Relaxed structures: AgAsS2

In AgAsS2, every As atom was replaced by P or Sb. Each began in the structure of AgAsS2, and the atoms and the lattice relaxed within its symmetry.

AgSbS2 (R-3), held on the lattice of AgAsS2, relaxed in PBEsol (VASP):
{"group": "R-3", "cell": {"a": 13.742, "c": 9.018}, "sites": [["Ag", "18f", 0.0146, 0.4309, 0.6685], ["S", "18f", 0.0063, 0.5777, 0.8349], ["S", "18f", 0.0472, 0.8751, 0.8233], ["Sb", "18f", 0.0512, 0.8814, 0.3335]]}
